Computed properties of GaBiSb2Se6 (P1)

GaBiSb2Se6 was modelled from BiSbSe3 (Cc; itself made from Sb2Te3 by substitution) by making a 1 + 1 superlattice of Bi and Ga (001) planes (on the ordered crystal's own axes).

The geometry is from PBE (VASP, 450 eV cutoff). Single-point runs followed with the hybrid HSE06@PBE (GPAW). Values from the machine-learned potential MACE-MPA-0 follow a separate relaxation.

Computing times, on virtual CPUs of a shared server
Method | k-points | One run
PBE (VASP) | 4×4×4 | not given
GLLB-SC (GPAW) | 4×4×4 | 1.7 min on 4 CPUs
HSE06@PBE (GPAW) | 2×2×2 | 1.9 min on 2 CPUs
MACE-MPA-0 | n/a | under 1 s on 1 CPU
One run is the wall time to compute the 10-atom cell from scratch, at fixed geometry with those k-points, plus any analysis of its bands, orbitals and charges, which differs between methods.

An atom moved by 1.1 Å as the cell relaxed, so its bonds may not be those that it was built with. The cell's proportions changed by 26% as it relaxed. The HSE06@PBE k-mesh misses a band edge, which was reached by a step of 0.11 eV along the PBE bands. Spin-orbit coupling is left out of the properties listed below, though the crystal holds Bi.

The crystal is triclinic, P1 (No. 1), with a = 6.526 Å, b = 7.246 Å, c = 7.791 Å, α = 81.9°, β = 67.6°, γ = 78.5°. Its sites are Se (0.136, 0.060, 0.266), (0.912, 0.414, 0.701), (0.748, 0.936, 0.841), (0.252, 0.557, 0.160), (0.366, 0.687, 0.642), (0.587, 0.192, 0.430); Sb (0.523, 0.295, 0.761), (0.774, 0.778, 0.554); Ga (0.219, 0.301, 0.402); Bi (0.483, 0.779, 0.242).

At 0 K, MACE-MPA-0 finds no imaginary vibration in a supercell of 80 atoms.

Method | Band gap (eV) | Formation energy (eV/atom) | Volume per atom (Å³) | Bulk modulus (GPa)
PBE | 1.14 | −0.301 | 33.28 | n/a
HSE06@PBE | 1.75 | n/a | n/a | n/a
MACE-MPA-0 | n/a | −0.312 | 33.09 | 13

In PBE the gap is indirect; the valence edge is mainly Se p; the conduction edge is mainly Sb p and Se p.